TaNb2Mo5C8 (P3m1)

This crystal was built from TaNb2Mo5N8 (P3m1; itself made from MoN by substitution) by replacing N by C.

How was it computed?
The geometry is from PBEsol (VASP, 520 eV cutoff) under symmetry constraints. Values from the machine-learned potential PET-OMAD-S follow a separate relaxation.

Computing times, on virtual CPUs of a shared server
Method | k-points | One run
PBEsol (VASP) | 13×13×2 | 3.1 min on 12 CPUs
PET-OMAD-S | n/a | under 1 s on 1 CPU
One run is the wall time to compute the 16-atom cell from scratch, at fixed geometry with those k-points, plus any analysis of its bands, orbitals and charges, which differs between methods.

The density of states is a broadened average over interpolated bands, and can be 20% or more from the value at the Fermi level itself. The formation energy's elemental references include diamond-cubic C.

Where are the atoms?
The crystal is trigonal (P3m1). Its primitive cell in POSCAR format:
TaNb2Mo5C8
1.0
1.4757 0 2.556
-2.9514 0 0
0 -22.764 0
C Nb Mo Ta
8 2 5 1
Direct
0.6667 0.3333 0.0625
0.3333 0.6667 0.1856
0.6667 0.3333 0.3082
0.3333 0.6667 0.4387
0.6667 0.3333 0.5598
0.3333 0.6667 0.689
0.6667 0.3333 0.8166
0.3333 0.6667 0.9395
0 0 0.3736
0 0 0.6252
0 0 0.0007
0 0 0.1243
0 0 0.2481
0 0 0.4993
0 0 0.8771
0 0 0.7518

What does the calculation predict?
Property | Method and value
Formation energy (eV/atom) | PBEsol gives −0.091, PET-OMAD-S gives −0.147
Volume per atom (Å³) | PBEsol gives 10.73, PET-OMAD-S gives 10.66
Bulk modulus (GPa) | PET-OMAD-S gives 321
Density of states within 0.4 eV of E_F (states/eV per atom) | PBEsol gives 0.50

It has no band gap in PBEsol, and the states at the Fermi level are mainly Mo d and Nb d.

What is known of its stability?
At 0 K, PET-OMAD-S finds no imaginary vibration in a supercell of 64 atoms.